Relaxed structures: CuBiSF2

In CuBiSF2, a fraction x of the Bi atoms was replaced by Sb. Every composition used one cell of 10 atoms with 2 of these sites, and the atoms and the lattice relaxed.

CuBiSF2 (Cmcm), relaxed in HSE06 (VASP):
{"group": "Cmcm", "cell": {"a": 3.854, "b": 13.19, "c": 7.223}, "sites": [["Bi", "4c", 0, 0.267, 0.75], ["Cu", "4a", 0, 0, 0], ["F", "8f", 0, 0.3111, 0.0621], ["S", "4c", 0, 0.0883, 0.25]]}

CuBiSF2 (Cmcm), relaxed in PBEsol (VASP):
{"group": "Cmcm", "cell": {"a": 3.836, "b": 12.463, "c": 7.238}, "sites": [["Bi", "4c", 0, 0.2585, 0.75], ["Cu", "4a", 0, 0, 0], ["F", "8f", 0, 0.3157, 0.0613], ["S", "4c", 0, 0.0869, 0.25]]}

CuBiSF2 (Cmcm), relaxed in r2SCAN (VASP):
{"group": "Cmcm", "cell": {"a": 3.855, "b": 12.532, "c": 7.282}, "sites": [["Bi", "4c", 0, 0.2599, 0.75], ["Cu", "4a", 0, 0, 0], ["F", "8f", 0, 0.315, 0.0604], ["S", "4c", 0, 0.0866, 0.25]]}

CuBiSF2 (Cmcm), relaxed in mBEEF (VASP):
{"group": "Cmcm", "cell": {"a": 3.873, "b": 13.337, "c": 7.213}, "sites": [["Bi", "4c", 0, 0.2689, 0.75], ["Cu", "4a", 0, 0, 0], ["F", "8f", 0, 0.3113, 0.063], ["S", "4c", 0, 0.0875, 0.25]]}

CuBiSF2 (Cmcm), relaxed in vdW-DF-cx (SIESTA) (doubtful: it relaxed to a cell whose proportions differ from the given one's by over 8%):
{"group": "Cmcm", "cell": {"a": 3.845, "b": 11.929, "c": 7.461}, "sites": [["Bi", "4c", 0, 0.2526, 0.75], ["Cu", "4a", 0, 0, 0], ["F", "8f", 0, 0.3223, 0.0582], ["S", "4c", 0, 0.0864, 0.25]]}

Cu2BiSbS2F4 (Amm2), unstable to distortion according to a learned potential, relaxed in PBEsol (VASP) (doubtful: two programs disagree under PBEsol):
{"group": "Amm2", "cell": {"a": 7.141, "b": 3.818, "c": 12.442}, "sites": [["Bi", "2a", 0, 0, 0.7412], ["Cu", "4c", 0.2533, 0, 0.0008], ["F", "4c", 0.1981, 0, 0.3165], ["F", "4c", 0.3112, 0, 0.6838], ["S", "2a", 0, 0, 0.0878], ["S", "2b", 0.5, 0, 0.9077], ["Sb", "2b", 0.5, 0, 0.261]]}

Cu2BiSbS2F4 (Amm2), unstable to distortion according to a learned potential, relaxed in vdW-DF-cx (SIESTA) (doubtful: it relaxed to a cell whose proportions differ from the given one's by over 8%):
{"group": "Amm2", "cell": {"a": 7.39, "b": 3.821, "c": 11.892}, "sites": [["Bi", "2a", 0, 0, 0.7472], ["Cu", "4c", 0.2551, 0, 0.0027], ["F", "4c", 0.1992, 0, 0.3224], ["F", "4c", 0.3079, 0, 0.6763], ["S", "2a", 0, 0, 0.0866], ["S", "2b", 0.5, 0, 0.9083], ["Sb", "2b", 0.5, 0, 0.2552]]}

CuSbSF2 (Cmcm), unstable to distortion according to a learned potential, relaxed in PBEsol (VASP) (doubtful: two programs disagree under PBEsol):
{"group": "Cmcm", "cell": {"a": 3.822, "b": 12.424, "c": 7.043}, "sites": [["Cu", "4a", 0, 0, 0], ["F", "8f", 0, 0.3177, 0.0494], ["S", "4c", 0, 0.0933, 0.25], ["Sb", "4c", 0, 0.2626, 0.75]]}

CuSbSF2 (Cmcm), unstable to distortion according to a learned potential, relaxed in r2SCAN (VASP) (doubtful: two programs disagree under PBEsol):
{"group": "Cmcm", "cell": {"a": 3.901, "b": 12.238, "c": 7.166}, "sites": [["Cu", "4a", 0, 0, 0], ["F", "8f", 0, 0.3219, 0.0366], ["S", "4c", 0, 0.0926, 0.25], ["Sb", "4c", 0, 0.2668, 0.75]]}

CuSbSF2 (Cmcm), unstable to distortion according to a learned potential, relaxed in mBEEF (VASP):
{"group": "Cmcm", "cell": {"a": 3.955, "b": 13.103, "c": 7.129}, "sites": [["Cu", "4a", 0, 0, 0], ["F", "8f", 0, 0.323, 0.0343], ["S", "4c", 0, 0.0919, 0.25], ["Sb", "4c", 0, 0.2782, 0.75]]}

CuSbSF2 (Cmcm), unstable to distortion according to a learned potential, relaxed in vdW-DF-cx (SIESTA) (doubtful: it relaxed to a cell whose proportions differ from the given one's by over 8%):
{"group": "Cmcm", "cell": {"a": 3.807, "b": 11.917, "c": 7.304}, "sites": [["Cu", "4a", 0, 0, 0], ["F", "8f", 0, 0.3234, 0.0492], ["S", "4c", 0, 0.092, 0.25], ["Sb", "4c", 0, 0.2568, 0.75]]}
